Crystal record: In4GaAs5 (I-4m2)

This crystal was built from In4GaSb5 (I-4m2; itself made from InSb by substitution) by replacing Sb by As.

Structure relaxed by PBE in our DFT code. Also run on that structure: the hybrid HSE06 (our DFT code). Relaxed separately: the machine-learned potential PET-OMAD-S.

Computing times, on virtual CPUs of a shared Intel Xeon (Granite Rapids) server
Method | k-points | One run
PBE (our DFT code) | 6×6×6 | 2.9 min on 1 CPU
r2SCAN+rVV10 (VASP) | 6×6×6 | not given
HSE06 (our DFT code) | 4×4×4 | 5.7 min on 2 CPUs
PET-OMAD-S | n/a | under 1 s on 1 CPU
One run is the wall time to compute the 10-atom cell from scratch, at fixed geometry with those k-points, plus any analysis of its bands, orbitals and charges, which differs between methods.

The hardness isn't simulated, but is estimated as 0.151 times the shear modulus, by Teter's empirical rule. In tests on known covalent crystals, that was typically within 20% of the measured hardness, and at times 50% off. It leaves out the hardening of real samples by alloying, dopants and other defects.

data_In4GaAs5
_symmetry_space_group_name_H-M 'I-4m2'
_symmetry_Int_Tables_number 119
_cell_length_a 4.314
_cell_length_b 4.314
_cell_length_c 30.503
_cell_angle_alpha 90
_cell_angle_beta 90
_cell_angle_gamma 90
loop_
_atom_site_label
_atom_site_fract_x
_atom_site_fract_y
_atom_site_fract_z
Ga1 0 0 0
In1 0 0 0.4041
In2 0 0 0.1986
As1 0.5 0 0.0443
As2 0 0.5 0.1473
As3 0.5 0 0.25

Property | PBE | HSE06 | PET-OMAD-S
Band gap (eV) | 0.00 | 0.21 | n/a
Formation energy (eV/atom) | −0.248 | n/a | −0.209
Volume per atom (Å³) | 28.39 | n/a | 27.13
Bulk modulus (GPa) | 50 | n/a | 54
Vickers hardness estimate (GPa) | 4.1 | n/a | 3.9

It has no band gap in PBE.

The measured band gap is 0.54 eV at 12 K (Bergstrom, 2010; the middle of 3 reports; on samples of about this composition whose sites are disordered), while HSE06 gives 0.21 eV. The measured highest zone-centre phonon is 250 cm⁻¹ (Popović et al., 1976; on samples of about this composition whose sites are disordered), while PBE gives 233 cm⁻¹.

At 0 K, PBE finds no imaginary vibration at the zone centre.